Relaxed structures: V6PtPd

In V6PtPd, every V atom was replaced by Ti, Nb, Ta or W. Each began in the structure of V6PtPd, and the atoms and the lattice relaxed within its symmetry.

Nb6PtPd (P4/mmm), held on the lattice of V6PtPd, relaxed in PBE (VASP):
{"group": "P4/mmm", "cell": {"a": 4.159, "c": 6.434}, "sites": [["Nb", "1c", 0.5, 0.5, 0], ["Nb", "1d", 0.5, 0.5, 0.5], ["Nb", "4i", 0, 0.5, 0.2515], ["Pd", "1b", 0, 0, 0.5], ["Pt", "1a", 0, 0, 0]]}
